Relaxed structures: InAl2NAs2

In InAl2NAs2, one N atom in 6 was replaced by O, Si or S. All runs used one cell of 36 atoms, in which the atoms and the lattice relaxed.

InAl2NAs2 (Cm), relaxed in r2SCAN+rVV10 (our DFT code):
{"group": "Cm", "cell": {"a": 12.658, "b": 3.732, "c": 5.305, "beta": 113.33}, "sites": [["Al", "2a", 0.3602, 0, 0.3181], ["Al", "2a", 0.4944, 0.5, 0.0604], ["As", "2a", 0.165, 0, 0.9553], ["As", "2a", 0.3483, 0.5, 0.5913], ["In", "2a", 0.1447, 0.5, 0.6068], ["N", "2a", 0.4874, 0, 0.218]]}

InAl2NAs2 (Cm), relaxed in HSE06 (our DFT code):
{"group": "Cm", "cell": {"a": 12.677, "b": 3.741, "c": 5.316, "beta": 113.36}, "sites": [["Al", "2a", 0.3605, 0, 0.3181], ["Al", "2a", 0.4943, 0.5, 0.0605], ["As", "2a", 0.165, 0, 0.9544], ["As", "2a", 0.348, 0.5, 0.5907], ["In", "2a", 0.1443, 0.5, 0.6067], ["N", "2a", 0.4879, 0, 0.2196]]}

InAl2NAs2 (Cm), relaxed in LDA (CP2K):
{"group": "Cm", "cell": {"a": 12.59, "b": 3.704, "c": 5.273, "beta": 113.46}, "sites": [["Al", "2a", 0.3606, 0, 0.3181], ["Al", "2a", 0.4943, 0.5, 0.0618], ["As", "2a", 0.1649, 0, 0.956], ["As", "2a", 0.3483, 0.5, 0.5909], ["In", "2a", 0.1446, 0.5, 0.6061], ["N", "2a", 0.4874, 0, 0.2171]]}

Si substituting for N in InAl2NAs2 (Cm), 1 in 6, relaxed in r2SCAN (our DFT code):
36
Lattice="-4.1468 -5.6634 -5.0437 4.1468 -5.6634 5.0437 -4.5116 0 9.899" pbc="T T T"
As -4.169 -5.697 -0.175
Al -0.165 -7.144 0.158
Al -0.165 -0.407 0.158
Al -0.166 -3.776 0.304
Si -0.528 -9.439 1.002
N -0.662 -5.513 1.108
N -0.662 -2.038 1.108
Al -2.811 -9.439 1.607
Al -2.499 -5.649 1.616
Al -2.499 -1.902 1.616
As -3.347 -3.776 2.91
As -3.281 -7.515 2.967
In 0.497 -5.699 3.079
In 0.497 -1.852 3.079
In 0.595 -9.439 3.231
As -6.435 -5.7 4.586
As -0.15 -3.776 4.702
As -0.022 -7.518 4.869
Al -2.521 -3.776 5.22
Al -2.461 -7.559 5.274
N -2.922 -9.439 6.037
N -2.917 -5.649 6.023
N -2.917 -1.902 6.023
Al -4.77 -5.639 6.436
Al -4.77 -1.912 6.436
Al -4.758 -9.439 6.495
As -5.534 -7.497 7.76
In -1.751 -5.647 7.943
As -5.431 -3.776 7.858
In -1.751 -1.904 7.943
In -1.824 -9.439 7.969
As 0.866 -5.7 8.01
As -2.288 -7.515 9.63
As -2.259 -3.776 9.699
Al 1.686 -5.656 10.317
As -1.387 -5.717 12.803

Si substituting for N in InAl2NAs2 (Cm), 1 in 6, relaxed in PBEsol (our DFT code):
36
Lattice="-4.1375 -5.6397 -5.0309 4.1375 -5.6397 5.0309 -4.5179 0 9.8875" pbc="T T T"
As -4.168 -5.666 -0.166
Al -0.17 -7.097 0.155
Al -0.17 -0.422 0.155
Al -0.166 -3.76 0.316
Si -0.504 -9.4 0.953
N -0.66 -5.482 1.118
N -0.66 -2.037 1.118
Al -2.776 -9.4 1.602
Al -2.497 -5.625 1.624
Al -2.497 -1.894 1.624
As -3.367 -3.76 2.92
As -3.279 -7.489 2.975
In 0.487 -5.679 3.071
In 0.487 -1.841 3.071
In 0.58 -9.4 3.204
As -6.44 -5.684 4.584
As -0.153 -3.76 4.699
As -0.03 -7.493 4.865
Al -2.528 -3.76 5.229
Al -2.471 -7.525 5.289
N -2.92 -9.4 6.027
N -2.91 -5.626 6.011
N -2.91 -1.894 6.011
Al -4.766 -5.611 6.422
Al -4.766 -1.908 6.422
Al -4.757 -9.4 6.485
As -5.546 -7.463 7.751
In -1.748 -5.622 7.919
As -5.44 -3.76 7.858
In -1.748 -1.898 7.919
In -1.847 -9.4 7.956
As 0.858 -5.671 8.005
As -2.302 -7.475 9.615
As -2.27 -3.76 9.682
Al 1.666 -5.634 10.32
As -1.409 -5.696 12.782

Si substituting for N in InAl2NAs2 (Cm), 1 in 6, relaxed in r2SCAN+rVV10 (our DFT code):
36
Lattice="-4.1386 -5.6478 -5.0307 4.1386 -5.6478 5.0307 -4.496 0 9.8681" pbc="T T T"
As -4.159 -5.681 -0.173
Al -0.165 -7.121 0.156
Al -0.165 -0.409 0.156
Al -0.165 -3.765 0.305
Si -0.521 -9.413 0.989
N -0.659 -5.496 1.106
N -0.659 -2.034 1.106
Al -2.797 -9.413 1.6
Al -2.493 -5.633 1.613
Al -2.493 -1.897 1.613
As -3.342 -3.765 2.904
As -3.27 -7.495 2.961
In 0.495 -5.685 3.069
In 0.495 -1.846 3.069
In 0.591 -9.413 3.22
As -6.417 -5.689 4.569
As -0.147 -3.765 4.689
As -0.02 -7.497 4.858
Al -2.512 -3.765 5.205
Al -2.452 -7.538 5.262
N -2.911 -9.413 6.017
N -2.905 -5.633 6.002
N -2.905 -1.898 6.002
Al -4.756 -5.622 6.412
Al -4.756 -1.908 6.412
Al -4.745 -9.413 6.473
As -5.519 -7.476 7.735
As -5.417 -3.765 7.835
In -1.82 -9.413 7.946
In -1.739 -5.629 7.914
In -1.739 -1.902 7.914
As 0.869 -5.683 7.992
As -2.278 -7.49 9.599
As -2.249 -3.765 9.669
Al 1.686 -5.64 10.293
As -1.381 -5.702 12.765

Si substituting for N in InAl2NAs2 (Cm), 1 in 6, relaxed in HSE06 (our DFT code):
36
Lattice="-4.1495 -5.6732 -5.038 4.1495 -5.6732 5.038 -4.4873 0 9.8655" pbc="T T T"
As -4.16 -5.708 -0.186
Al -0.17 -7.144 0.157
Al -0.17 -0.42 0.157
Al -0.164 -3.782 0.31
Si -0.508 -9.455 0.993
N -0.655 -5.52 1.113
N -0.655 -2.045 1.113
Al -2.805 -9.455 1.583
Al -2.493 -5.656 1.61
Al -2.493 -1.908 1.61
As -3.349 -3.782 2.9
As -3.271 -7.531 2.95
In 0.496 -5.71 3.07
In 0.496 -1.854 3.07
In 0.603 -9.455 3.231
As -6.419 -5.709 4.562
As -0.143 -3.782 4.679
As -0.01 -7.53 4.852
Al -2.511 -3.782 5.206
Al -2.447 -7.573 5.26
N -2.902 -9.455 6.023
N -2.895 -5.66 6.007
N -2.895 -1.905 6.007
Al -4.746 -5.649 6.41
Al -4.746 -1.915 6.41
Al -4.736 -9.455 6.469
As -5.515 -7.51 7.728
As -5.407 -3.782 7.83
In -1.82 -9.455 7.945
In -1.738 -5.657 7.916
In -1.738 -1.907 7.916
As 0.878 -5.706 7.988
As -2.269 -7.529 9.6
As -2.234 -3.782 9.665
Al 1.702 -5.665 10.298
As -1.366 -5.727 12.766

S substituting for N in InAl2NAs2 (Cm), 1 in 6, relaxed in r2SCAN (our DFT code):
36
Lattice="-4.1666 -5.7518 -4.9832 4.1666 -5.7518 4.9832 -4.4556 0 9.7166" pbc="T T T"
As -4.207 -5.798 -0.255
Al -0.119 -7.19 0.131
Al -0.119 -0.479 0.131
Al -0.176 -3.835 0.294
S -0.573 -9.586 1.011
N -0.665 -5.604 1.067
N -0.665 -2.065 1.067
Al -2.51 -5.718 1.544
Al -2.51 -1.951 1.544
Al -2.776 -9.586 1.592
As -3.306 -3.835 2.845
As -3.233 -7.624 2.866
In 0.507 -5.753 3.03
In 0.507 -1.916 3.03
In 0.655 -9.586 3.255
As -6.398 -5.783 4.501
As -0.102 -3.835 4.644
As -0.04 -7.622 4.728
Al -2.464 -7.674 5.196
Al -2.494 -3.835 5.169
N -2.892 -9.586 5.922
N -2.882 -5.757 5.915
N -2.882 -1.912 5.915
Al -4.718 -5.756 6.321
Al -4.718 -1.913 6.321
Al -4.716 -9.586 6.373
As -5.483 -7.639 7.637
As -5.389 -3.835 7.66
In -1.784 -9.586 7.842
As 0.933 -5.797 7.849
In -1.703 -5.735 7.817
In -1.703 -1.935 7.817
As -2.231 -7.638 9.484
As -2.222 -3.835 9.529
Al 1.702 -5.747 10.179
As -1.317 -5.782 12.621

S substituting for N in InAl2NAs2 (Cm), 1 in 6, relaxed in PBEsol (our DFT code):
36
Lattice="-4.1613 -5.7521 -4.961 4.1613 -5.7521 4.961 -4.4386 0 9.6638" pbc="T T T"
As -4.201 -5.798 -0.259
Al -0.127 -7.189 0.14
Al -0.127 -0.48 0.14
Al -0.177 -3.835 0.303
S -0.55 -9.587 0.978
N -0.658 -5.595 1.068
N -0.658 -2.075 1.068
Al -2.504 -5.713 1.536
Al -2.504 -1.957 1.536
Al -2.753 -9.587 1.575
As -3.312 -3.835 2.839
As -3.222 -7.624 2.852
In 0.501 -5.754 3.011
In 0.501 -1.915 3.011
In 0.647 -9.587 3.225
As -6.381 -5.783 4.471
As -0.101 -3.835 4.616
As -0.04 -7.623 4.702
Al -2.462 -7.675 5.187
Al -2.492 -3.835 5.162
N -2.871 -9.587 5.882
N -2.856 -5.756 5.878
N -2.856 -1.913 5.878
Al -4.697 -9.587 6.329
Al -4.696 -5.756 6.284
Al -4.696 -1.913 6.284
As -5.474 -7.643 7.59
As -5.372 -3.835 7.617
In -1.786 -9.587 7.8
As 0.939 -5.798 7.813
In -1.689 -5.737 7.771
In -1.689 -1.932 7.771
As -2.22 -7.638 9.432
As -2.209 -3.835 9.47
Al 1.7 -5.747 10.148
As -1.312 -5.778 12.551

S substituting for N in InAl2NAs2 (Cm), 1 in 6, relaxed in r2SCAN+rVV10 (our DFT code):
36
Lattice="-4.1623 -5.7362 -4.9678 4.1623 -5.7362 4.9678 -4.4358 0 9.6739" pbc="T T T"
As -4.199 -5.783 -0.257
Al -0.121 -7.174 0.133
Al -0.121 -0.475 0.133
Al -0.176 -3.824 0.295
S -0.565 -9.56 0.999
N -0.662 -5.587 1.065
N -0.662 -2.061 1.065
Al -2.505 -5.702 1.536
Al -2.505 -1.947 1.536
Al -2.766 -9.56 1.58
As -3.299 -3.824 2.835
As -3.221 -7.604 2.855
In 0.508 -5.738 3.015
In 0.508 -1.91 3.015
In 0.656 -9.56 3.237
As -6.38 -5.768 4.478
As -0.098 -3.824 4.626
As -0.037 -7.602 4.711
Al -2.484 -3.824 5.149
Al -2.453 -7.655 5.176
N -2.878 -9.56 5.894
N -2.867 -5.742 5.886
N -2.867 -1.906 5.886
Al -4.7 -9.56 6.341
Al -4.701 -5.741 6.29
Al -4.701 -1.907 6.29
As -5.465 -7.62 7.604
As -5.368 -3.824 7.626
In -1.774 -9.56 7.81
As 0.941 -5.781 7.822
In -1.688 -5.718 7.781
In -1.688 -1.93 7.781
As -2.218 -7.616 9.446
As -2.208 -3.824 9.489
Al 1.709 -5.73 10.144
As -1.303 -5.765 12.572

S substituting for N in InAl2NAs2 (Cm), 1 in 6, relaxed in HSE06 (our DFT code):
36
Lattice="-4.1627 -5.7547 -4.9756 4.1627 -5.7547 4.9756 -4.4492 0 9.6998" pbc="T T T"
As -4.203 -5.8 -0.261
Al -0.12 -7.185 0.129
Al -0.12 -0.488 0.129
Al -0.178 -3.836 0.3
S -0.566 -9.591 1.003
N -0.659 -5.606 1.075
N -0.659 -2.067 1.075
Al -2.505 -5.72 1.54
Al -2.505 -1.953 1.54
Al -2.766 -9.591 1.587
As -3.307 -3.836 2.841
As -3.232 -7.628 2.86
In 0.501 -5.755 3.025
In 0.501 -1.918 3.025
In 0.649 -9.591 3.24
As -6.388 -5.785 4.489
As -0.103 -3.836 4.633
As -0.04 -7.628 4.715
Al -2.466 -7.678 5.195
Al -2.496 -3.836 5.169
N -2.883 -9.591 5.917
N -2.871 -5.761 5.911
N -2.871 -1.912 5.911
Al -4.705 -5.758 6.309
Al -4.705 -1.915 6.309
Al -4.704 -9.591 6.359
As -5.481 -7.643 7.62
As -5.383 -3.836 7.647
In -1.786 -9.591 7.827
As 0.931 -5.8 7.836
In -1.702 -5.738 7.801
In -1.702 -1.935 7.801
As -2.226 -7.643 9.465
As -2.217 -3.836 9.509
Al 1.697 -5.75 10.17
As -1.318 -5.785 12.596

S substituting for N in InAl2NAs2 (Cm), 1 in 6, relaxed in LDA (CP2K):
36
Lattice="-4.1284 -5.7141 -4.9219 4.1284 -5.7141 4.9219 -4.4099 0 9.593" pbc="T T T"
As -4.17 -5.76 -0.251
Al -0.125 -7.144 0.14
Al -0.125 -0.475 0.14
Al -0.174 -3.809 0.296
S -0.552 -9.523 0.97
N -0.656 -5.557 1.056
N -0.656 -2.061 1.056
Al -2.485 -5.676 1.526
Al -2.485 -1.943 1.526
Al -2.735 -9.523 1.568
As -3.197 -7.573 2.827
As -3.284 -3.809 2.812
In 0.497 -5.718 2.989
In 0.497 -1.901 2.989
In 0.637 -9.523 3.2
As -6.338 -5.744 4.446
As -0.1 -3.809 4.583
As -0.042 -7.573 4.67
Al -2.444 -7.623 5.144
Al -2.473 -3.809 5.116
N -2.858 -9.523 5.837
N -2.844 -5.716 5.834
N -2.844 -1.902 5.834
Al -4.665 -5.718 6.243
Al -4.665 -1.901 6.243
Al -4.665 -9.523 6.289
As -5.431 -7.591 7.535
As -5.335 -3.809 7.559
In -1.775 -9.523 7.744
As 0.932 -5.76 7.749
In -1.679 -5.701 7.718
In -1.679 -1.918 7.718
As -2.209 -7.589 9.367
As -2.196 -3.809 9.403
Al 1.684 -5.709 10.066
As -1.302 -5.741 12.457
